Relaxed structures: Mg11PbNb4Ir16

A second Pb atom was put on Mg sites at different distances from the first, in Pb-doped Mg3NbIr4. All runs used one cell of 32 atoms, in which the atoms and the lattice relaxed.

Mg11PbNb4Ir16 (I4/mmm), relaxed in r2SCAN:
{"group": "I4/mmm", "cell": {"a": 8.82, "c": 12.573}, "sites": [["Ir", "16n", 0, 0.249, 0.1267], ["Ir", "16n", 0, 0.2547, 0.3711], ["Mg", "2a", 0, 0, 0], ["Mg", "4c", 0, 0.5, 0], ["Mg", "8f", 0.25, 0.25, 0.25], ["Mg", "8h", 0.2472, 0.2472, 0], ["Nb", "4d", 0, 0.5, 0.25], ["Nb", "4e", 0, 0, 0.2466], ["Pb", "2b", 0, 0, 0.5]]}

Mg11PbNb4Ir16 (I4/mmm), relaxed in PBEsol:
{"group": "I4/mmm", "cell": {"a": 8.783, "c": 12.548}, "sites": [["Ir", "16n", 0, 0.2492, 0.373], ["Ir", "16n", 0, 0.2545, 0.129], ["Mg", "2b", 0, 0, 0.5], ["Mg", "4c", 0, 0.5, 0], ["Mg", "8f", 0.25, 0.25, 0.25], ["Mg", "8h", 0.2474, 0.2474, 0.5], ["Nb", "4d", 0, 0.5, 0.25], ["Nb", "4e", 0, 0, 0.2535], ["Pb", "2a", 0, 0, 0]]}

Mg5PbNb2Ir8 (Fmm2), close pair, relaxed in r2SCAN:
{"group": "Fmm2", "cell": {"a": 12.534, "b": 12.622, "c": 12.585}, "sites": [["Ir", "16e", 0.1249, 0.1277, 0.8741], ["Ir", "16e", 0.1258, 0.1293, 0.6269], ["Ir", "16e", 0.1268, 0.1295, 0.3763], ["Ir", "16e", 0.1284, 0.1305, 0.1228], ["Mg", "4a", 0, 0, 0.754], ["Mg", "4a", 0, 0, 0.9964], ["Mg", "8b", 0.25, 0.25, 0.2509], ["Mg", "8c", 0, 0.2465, 0], ["Mg", "8d", 0.2465, 0, 0.9997], ["Mg", "8d", 0.2472, 0, 0.7502], ["Nb", "8b", 0.25, 0.25, 0.499], ["Nb", "8c", 0, 0.2473, 0.7508], ["Pb", "4a", 0, 0, 0.2431], ["Pb", "4a", 0, 0, 0.505]]}

Mg5PbNb2Ir8 (Fmm2), close pair, relaxed in PBEsol:
{"group": "Fmm2", "cell": {"a": 12.471, "b": 12.63, "c": 12.513}, "sites": [["Ir", "16e", 0.125, 0.128, 0.1258], ["Ir", "16e", 0.1259, 0.1296, 0.3733], ["Ir", "16e", 0.1267, 0.1295, 0.6238], ["Ir", "16e", 0.1283, 0.1307, 0.8771], ["Mg", "4a", 0, 0, 0.0033], ["Mg", "4a", 0, 0, 0.2461], ["Mg", "8b", 0.25, 0.25, 0.2491], ["Mg", "8c", 0, 0.2468, 0], ["Mg", "8d", 0.2466, 0, 0.0003], ["Mg", "8d", 0.2473, 0, 0.2498], ["Nb", "8b", 0.25, 0.25, 0.001], ["Nb", "8c", 0, 0.2471, 0.2491], ["Pb", "4a", 0, 0, 0.4951], ["Pb", "4a", 0, 0, 0.7568]]}

Mg5PbNb2Ir8 (Cmmm), middle pair, relaxed in r2SCAN:
{"group": "Cmmm", "cell": {"a": 8.896, "b": 12.619, "c": 4.436}, "sites": [["Ir", "4i", 0, 0.1327, 0], ["Ir", "4i", 0, 0.3731, 0], ["Ir", "8q", 0.2446, 0.3707, 0.5], ["Mg", "2c", 0, 0.5, 0.5], ["Mg", "4e", 0.25, 0.25, 0], ["Mg", "4g", 0.2438, 0.5, 0], ["Nb", "4j", 0, 0.2531, 0.5], ["Pb", "2d", 0, 0, 0.5]]}

Mg5PbNb2Ir8 (Cmmm), middle pair, relaxed in PBEsol:
{"group": "Cmmm", "cell": {"a": 8.853, "b": 12.6, "c": 4.416}, "sites": [["Ir", "4i", 0, 0.1326, 0], ["Ir", "4i", 0, 0.3729, 0], ["Ir", "8q", 0.2451, 0.3705, 0.5], ["Mg", "2c", 0, 0.5, 0.5], ["Mg", "4e", 0.25, 0.25, 0], ["Mg", "4g", 0.2443, 0.5, 0], ["Nb", "4j", 0, 0.2533, 0.5], ["Pb", "2d", 0, 0, 0.5]]}

Mg5PbNb2Ir8 (P4/mmm), far pair, relaxed in r2SCAN:
{"group": "P4/mmm", "cell": {"a": 6.284, "c": 6.301}, "sites": [["Ir", "8r", 0.2535, 0.2535, 0.2589], ["Mg", "1c", 0.5, 0.5, 0], ["Mg", "2e", 0, 0.5, 0.5], ["Mg", "2f", 0, 0.5, 0], ["Nb", "1b", 0, 0, 0.5], ["Nb", "1d", 0.5, 0.5, 0.5], ["Pb", "1a", 0, 0, 0]]}

Mg5PbNb2Ir8 (P4/mmm), far pair, relaxed in PBEsol:
{"group": "P4/mmm", "cell": {"a": 6.254, "c": 6.294}, "sites": [["Ir", "8r", 0.2534, 0.2534, 0.259], ["Mg", "1c", 0.5, 0.5, 0], ["Mg", "2e", 0, 0.5, 0.5], ["Mg", "2f", 0, 0.5, 0], ["Nb", "1b", 0, 0, 0.5], ["Nb", "1d", 0.5, 0.5, 0.5], ["Pb", "1a", 0, 0, 0]]}
